Relaxed structures: Sc2Cu2Bi

One point defect at a time was put into Sc2Cu2Bi: Sc-on-Bi antisite; N interstitial. The perfect cell has 30 atoms. Its lattice was held, and the atoms relaxed.

A neutral Sc-on-Bi antisite in Sc2Cu2Bi (P4/mbm), 30-atom cell, relaxed in r2SCAN:
{"group": "P4/m", "cell": {"a": 6.965, "c": 11.71}, "sites": [["Bi", "1c", 0.5, 0.5, 0], ["Bi", "2g", 0, 0, 0.317], ["Bi", "2h", 0.5, 0.5, 0.3342], ["Cu", "4j", 0.1129, 0.3638, 0], ["Cu", "8l", 0.1201, 0.3785, 0.3376], ["Sc", "1a", 0, 0, 0], ["Sc", "4k", 0.1645, 0.6652, 0.5], ["Sc", "8l", 0.1706, 0.6564, 0.1649]]}

A neutral Sc-on-Bi antisite in Sc2Cu2Bi (P4/mbm), 30-atom cell, relaxed in PBEsol:
{"group": "P4/m", "cell": {"a": 6.946, "c": 11.472}, "sites": [["Bi", "1c", 0.5, 0.5, 0], ["Bi", "2g", 0, 0, 0.3173], ["Bi", "2h", 0.5, 0.5, 0.335], ["Cu", "4j", 0.1131, 0.3642, 0], ["Cu", "8l", 0.1206, 0.3783, 0.3369], ["Sc", "1a", 0, 0, 0], ["Sc", "4k", 0.1643, 0.6669, 0.5], ["Sc", "8l", 0.1713, 0.6568, 0.1651]]}

A neutral N interstitial in Sc2Cu2Bi (P4/mbm), 30-atom cell, relaxed in r2SCAN:
{"group": "Amm2", "cell": {"a": 11.71, "b": 9.849, "c": 9.849}, "sites": [["Bi", "4e", 0.5, 0.2485, 0.247], ["Bi", "8f", 0.1706, 0.244, 0.7494], ["Cu", "2b", 0.5, 0, 0.1196], ["Cu", "2b", 0.5, 0, 0.8767], ["Cu", "4c", 0.1735, 0, 0.117], ["Cu", "4c", 0.1776, 0, 0.8735], ["Cu", "4e", 0.5, 0.1209, 0.4957], ["Cu", "8f", 0.1698, 0.121, 0.4971], ["N", "2a", 0, 0, 0.123], ["Sc", "2a", 0, 0, 0.3302], ["Sc", "2a", 0, 0, 0.663], ["Sc", "4c", 0.3326, 0, 0.332], ["Sc", "4c", 0.3381, 0, 0.6607], ["Sc", "4d", 0, 0.1637, 0.9973], ["Sc", "8f", 0.3364, 0.1648, 0.9984]]}

A neutral N interstitial in Sc2Cu2Bi (P4/mbm), 30-atom cell, relaxed in PBEsol:
{"group": "Amm2", "cell": {"a": 11.472, "b": 9.823, "c": 9.823}, "sites": [["Bi", "4e", 0.5, 0.2483, 0.2471], ["Bi", "8f", 0.1707, 0.2448, 0.7494], ["Cu", "2b", 0.5, 0, 0.1198], ["Cu", "2b", 0.5, 0, 0.8762], ["Cu", "4c", 0.1745, 0, 0.1175], ["Cu", "4c", 0.1782, 0, 0.8734], ["Cu", "4e", 0.5, 0.1212, 0.4959], ["Cu", "8f", 0.1698, 0.1215, 0.4974], ["N", "2a", 0, 0, 0.1226], ["Sc", "2a", 0, 0, 0.3298], ["Sc", "2a", 0, 0, 0.6628], ["Sc", "4c", 0.3324, 0, 0.332], ["Sc", "4c", 0.3377, 0, 0.6606], ["Sc", "4d", 0, 0.1637, 0.9966], ["Sc", "8f", 0.3364, 0.1657, 0.9986]]}
